Relaxed structures: B3N2P

Hydrostatic pressure was applied to B3N2P. The atoms and the lattice relaxed at each pressure.

B3N2P (Fmm2), unstable to distortion according to a learned potential, relaxed in LDA (GPAW):
{"group": "Fmm2", "cell": {"a": 2.686, "b": 6.985, "c": 14.356}, "sites": [["B", "4a", 0, 0, 0.0007], ["B", "4a", 0, 0, 0.3538], ["B", "4a", 0, 0, 0.6471], ["N", "4a", 0, 0, 0.1015], ["N", "4a", 0, 0, 0.4541], ["P", "4a", 0, 0, 0.7761]]}

B3N2P (Fmm2), at 1 GPa, relaxed in r2SCAN+D3(BJ) (VASP):
{"group": "Fmm2", "cell": {"a": 2.7, "b": 6.892, "c": 14.382}, "sites": [["B", "4a", 0, 0, 0.0006], ["B", "4a", 0, 0, 0.3533], ["B", "4a", 0, 0, 0.6476], ["N", "4a", 0, 0, 0.1015], ["N", "4a", 0, 0, 0.4538], ["P", "4a", 0, 0, 0.7765]]}

B3N2P (Fmm2), at 1 GPa, relaxed in rev-vdW-DF2 (VASP):
{"group": "Fmm2", "cell": {"a": 2.712, "b": 6.798, "c": 14.443}, "sites": [["B", "4a", 0, 0, 0.0006], ["B", "4a", 0, 0, 0.3534], ["B", "4a", 0, 0, 0.6475], ["N", "4a", 0, 0, 0.1015], ["N", "4a", 0, 0, 0.4538], ["P", "4a", 0, 0, 0.7764]]}

B3N2P (Fmm2), at 1 GPa, relaxed in LDA (GPAW):
{"group": "Fmm2", "cell": {"a": 2.679, "b": 6.718, "c": 14.35}, "sites": [["B", "4a", 0, 0, 0.3529], ["B", "4a", 0, 0, 0.646], ["B", "4a", 0, 0, 0.9992], ["N", "4a", 0, 0, 0.5459], ["N", "4a", 0, 0, 0.8986], ["P", "4a", 0, 0, 0.2241]]}

B3N2P (Fmm2), at 2 GPa, relaxed in r2SCAN+D3(BJ) (VASP):
{"group": "Fmm2", "cell": {"a": 2.697, "b": 6.738, "c": 14.363}, "sites": [["B", "4a", 0, 0, 0.0006], ["B", "4a", 0, 0, 0.3533], ["B", "4a", 0, 0, 0.6476], ["N", "4a", 0, 0, 0.1016], ["N", "4a", 0, 0, 0.4538], ["P", "4a", 0, 0, 0.7764]]}

B3N2P (Fmm2), at 2 GPa, relaxed in rev-vdW-DF2 (VASP):
{"group": "Fmm2", "cell": {"a": 2.709, "b": 6.647, "c": 14.424}, "sites": [["B", "4a", 0, 0, 0.3524], ["B", "4a", 0, 0, 0.6466], ["B", "4a", 0, 0, 0.9994], ["N", "4a", 0, 0, 0.5462], ["N", "4a", 0, 0, 0.8984], ["P", "4a", 0, 0, 0.2237]]}

B3N2P (Fmm2), at 2 GPa, relaxed in LDA (GPAW):
{"group": "Fmm2", "cell": {"a": 2.668, "b": 6.516, "c": 14.362}, "sites": [["B", "4a", 0, 0, 0.0009], ["B", "4a", 0, 0, 0.3543], ["B", "4a", 0, 0, 0.6471], ["N", "4a", 0, 0, 0.1013], ["N", "4a", 0, 0, 0.4541], ["P", "4a", 0, 0, 0.7756]]}

B3N2P (Fmm2), at 3 GPa, relaxed in r2SCAN+D3(BJ) (VASP):
{"group": "Fmm2", "cell": {"a": 2.694, "b": 6.613, "c": 14.345}, "sites": [["B", "4a", 0, 0, 0.0006], ["B", "4a", 0, 0, 0.3533], ["B", "4a", 0, 0, 0.6476], ["N", "4a", 0, 0, 0.1016], ["N", "4a", 0, 0, 0.4538], ["P", "4a", 0, 0, 0.7764]]}

B3N2P (Fmm2), at 3 GPa, relaxed in rev-vdW-DF2 (VASP):
{"group": "Fmm2", "cell": {"a": 2.702, "b": 6.507, "c": 14.419}, "sites": [["B", "4a", 0, 0, 0.0007], ["B", "4a", 0, 0, 0.3535], ["B", "4a", 0, 0, 0.6475], ["N", "4a", 0, 0, 0.1015], ["N", "4a", 0, 0, 0.4538], ["P", "4a", 0, 0, 0.7761]]}

B3N2P (Fmm2), at 3 GPa, relaxed in LDA (GPAW):
{"group": "Fmm2", "cell": {"a": 2.649, "b": 6.347, "c": 14.398}, "sites": [["B", "4a", 0, 0, 0.0012], ["B", "4a", 0, 0, 0.355], ["B", "4a", 0, 0, 0.647], ["N", "4a", 0, 0, 0.1011], ["N", "4a", 0, 0, 0.4541], ["P", "4a", 0, 0, 0.7749]]}
